Relaxed structures: Mg2Au2Ag

One point defect at a time was put into Mg2Au2Ag: Au-on-Mg antisite; Mg-on-Ag antisite; Au vacancy. The perfect cell has 30 atoms. Its lattice was held, and the atoms relaxed.

Mg2Au2Ag (P4/mbm), relaxed in PBEsol (our DFT code):
{"group": "P4/mbm", "cell": {"a": 7.465, "c": 3.245}, "sites": [["Ag", "2b", 0, 0, 0.5], ["Au", "4h", 0.1353, 0.3647, 0.5], ["Mg", "4g", 0.1637, 0.6637, 0]]}

Mg2Au2Ag (P4/mbm), relaxed in vdW-DF2 (VASP):
{"group": "P4/mbm", "cell": {"a": 7.798, "c": 3.385}, "sites": [["Ag", "2b", 0, 0, 0.5], ["Au", "4h", 0.1394, 0.3606, 0.5], ["Mg", "4g", 0.1598, 0.6598, 0]]}

A neutral Au-on-Mg antisite in Mg2Au2Ag (P4/mbm), 30-atom cell, relaxed in r2SCAN (our DFT code):
{"group": "Amm2", "cell": {"a": 9.776, "b": 10.631, "c": 10.631}, "sites": [["Ag", "4e", 0.5, 0.2477, 0.2527], ["Ag", "8f", 0.1613, 0.2493, 0.7478], ["Au", "2a", 0, 0, 0.6697], ["Au", "2b", 0.5, 0, 0.137], ["Au", "2b", 0.5, 0, 0.8553], ["Au", "4c", 0.1711, 0, 0.8708], ["Au", "4c", 0.1908, 0, 0.1368], ["Au", "4e", 0.5, 0.1337, 0.5089], ["Au", "8f", 0.1561, 0.1391, 0.4938], ["Mg", "2a", 0, 0, 0.3203], ["Mg", "4c", 0.3187, 0, 0.6595], ["Mg", "4c", 0.3355, 0, 0.346], ["Mg", "4d", 0, 0.152, 0.0158], ["Mg", "8f", 0.3356, 0.1677, 0.9926]]}

A neutral Au-on-Mg antisite in Mg2Au2Ag (P4/mbm), 30-atom cell, relaxed in PBEsol (our DFT code):
{"group": "Amm2", "cell": {"a": 9.734, "b": 10.557, "c": 10.557}, "sites": [["Ag", "4e", 0.5, 0.2448, 0.2547], ["Ag", "8f", 0.1632, 0.248, 0.7474], ["Au", "2a", 0, 0, 0.6654], ["Au", "2b", 0.5, 0, 0.1325], ["Au", "2b", 0.5, 0, 0.8527], ["Au", "4c", 0.1593, 0, 0.8735], ["Au", "4c", 0.1966, 0, 0.1368], ["Au", "4e", 0.5, 0.1331, 0.5151], ["Au", "8f", 0.1556, 0.1382, 0.4912], ["Mg", "2a", 0, 0, 0.3162], ["Mg", "4c", 0.3127, 0, 0.6632], ["Mg", "4c", 0.3395, 0, 0.3467], ["Mg", "4d", 0, 0.1543, 0.0265], ["Mg", "8f", 0.3349, 0.1683, 0.9865]]}

A neutral Au-on-Mg antisite in Mg2Au2Ag (P4/mbm), 30-atom cell, relaxed in vdW-DF2 (VASP):
{"group": "Amm2", "cell": {"a": 10.154, "b": 11.028, "c": 11.028}, "sites": [["Ag", "4e", 0.5, 0.2499, 0.7501], ["Ag", "8f", 0.1605, 0.2487, 0.7464], ["Au", "2a", 0, 0, 0.665], ["Au", "2b", 0.5, 0, 0.1427], ["Au", "2b", 0.5, 0, 0.8567], ["Au", "4c", 0.1624, 0, 0.1417], ["Au", "4c", 0.1796, 0, 0.8683], ["Au", "4e", 0.5, 0.1385, 0.5008], ["Au", "8f", 0.1721, 0.1441, 0.4942], ["Mg", "2a", 0, 0, 0.3459], ["Mg", "4c", 0.3266, 0, 0.6574], ["Mg", "4c", 0.3325, 0, 0.3398], ["Mg", "4d", 0, 0.1587, 0.9952], ["Mg", "8f", 0.3361, 0.1589, 0.0051]]}

A neutral Mg-on-Ag antisite in Mg2Au2Ag (P4/mbm), 30-atom cell, relaxed in r2SCAN (our DFT code):
{"group": "P4/m", "cell": {"a": 7.517, "c": 9.776}, "sites": [["Ag", "1c", 0.5, 0.5, 0], ["Ag", "2g", 0, 0, 0.3435], ["Ag", "2h", 0.5, 0.5, 0.3328], ["Au", "4j", 0.1268, 0.3506, 0], ["Au", "8l", 0.1299, 0.3562, 0.333], ["Mg", "1a", 0, 0, 0], ["Mg", "4k", 0.1721, 0.6507, 0.5], ["Mg", "8l", 0.1758, 0.6467, 0.1672]]}

A neutral Mg-on-Ag antisite in Mg2Au2Ag (P4/mbm), 30-atom cell, relaxed in PBEsol (our DFT code):
{"group": "P4/m", "cell": {"a": 7.465, "c": 9.734}, "sites": [["Ag", "1c", 0.5, 0.5, 0], ["Ag", "2g", 0, 0, 0.3448], ["Ag", "2h", 0.5, 0.5, 0.3348], ["Au", "4j", 0.1239, 0.3514, 0], ["Au", "8l", 0.1258, 0.3552, 0.3329], ["Mg", "1a", 0, 0, 0], ["Mg", "4k", 0.1769, 0.6499, 0.5], ["Mg", "8l", 0.1814, 0.6453, 0.1675]]}

A neutral Mg-on-Ag antisite in Mg2Au2Ag (P4/mbm), 30-atom cell, relaxed in vdW-DF2 (VASP):
{"group": "P4/m", "cell": {"a": 7.798, "c": 10.154}, "sites": [["Ag", "1c", 0.5, 0.5, 0], ["Ag", "2g", 0, 0, 0.3326], ["Ag", "2h", 0.5, 0.5, 0.3177], ["Au", "4j", 0.1269, 0.341, 0], ["Au", "8l", 0.1362, 0.3551, 0.3341], ["Mg", "1a", 0, 0, 0], ["Mg", "4k", 0.1654, 0.6513, 0.5], ["Mg", "8l", 0.1732, 0.6428, 0.1669]]}

A neutral Au vacancy in Mg2Au2Ag (P4/mbm), 30-atom cell, relaxed in r2SCAN (our DFT code):
{"group": "Amm2", "cell": {"a": 9.776, "b": 10.631, "c": 10.631}, "sites": [["Ag", "4d", 0, 0.2465, 0.252], ["Ag", "8f", 0.3258, 0.2487, 0.2518], ["Au", "2a", 0, 0, 0.121], ["Au", "4c", 0.3423, 0, 0.1369], ["Au", "4c", 0.353, 0, 0.8642], ["Au", "4d", 0, 0.1382, 0.5071], ["Au", "8f", 0.3111, 0.1347, 0.5044], ["Mg", "2b", 0.5, 0, 0.3497], ["Mg", "2b", 0.5, 0, 0.6486], ["Mg", "4c", 0.1589, 0, 0.6858], ["Mg", "4c", 0.161, 0, 0.3302], ["Mg", "4e", 0.5, 0.1791, 0.0068], ["Mg", "8f", 0.1639, 0.1517, 0.9812]]}

A neutral Au vacancy in Mg2Au2Ag (P4/mbm), 30-atom cell, relaxed in PBEsol (our DFT code):
{"group": "Amm2", "cell": {"a": 9.734, "b": 10.557, "c": 10.557}, "sites": [["Ag", "4d", 0, 0.2446, 0.2506], ["Ag", "8f", 0.3275, 0.2483, 0.2525], ["Au", "2a", 0, 0, 0.1197], ["Au", "4c", 0.3446, 0, 0.1355], ["Au", "4c", 0.3545, 0, 0.8651], ["Au", "4d", 0, 0.1372, 0.5069], ["Au", "8f", 0.3075, 0.1337, 0.5056], ["Mg", "2b", 0.5, 0, 0.3505], ["Mg", "2b", 0.5, 0, 0.6484], ["Mg", "4c", 0.1574, 0, 0.6894], ["Mg", "4c", 0.1614, 0, 0.3275], ["Mg", "4e", 0.5, 0.1832, 0.0063], ["Mg", "8f", 0.1636, 0.1521, 0.9805]]}

A neutral Au vacancy in Mg2Au2Ag (P4/mbm), 30-atom cell, relaxed in vdW-DF2 (VASP):
{"group": "Amm2", "cell": {"a": 10.154, "b": 11.028, "c": 11.028}, "sites": [["Ag", "4d", 0, 0.2215, 0.7629], ["Ag", "8f", 0.3084, 0.2488, 0.7497], ["Au", "2a", 0, 0, 0.1226], ["Au", "4c", 0.3256, 0, 0.1404], ["Au", "4c", 0.3339, 0, 0.8612], ["Au", "4d", 0, 0.1393, 0.5018], ["Au", "8f", 0.3372, 0.1394, 0.4997], ["Mg", "2b", 0.5, 0, 0.3347], ["Mg", "2b", 0.5, 0, 0.6603], ["Mg", "4c", 0.163, 0, 0.3404], ["Mg", "4c", 0.1648, 0, 0.6654], ["Mg", "4e", 0.5, 0.157, 0.0078], ["Mg", "8f", 0.1649, 0.1593, 0.9901]]}
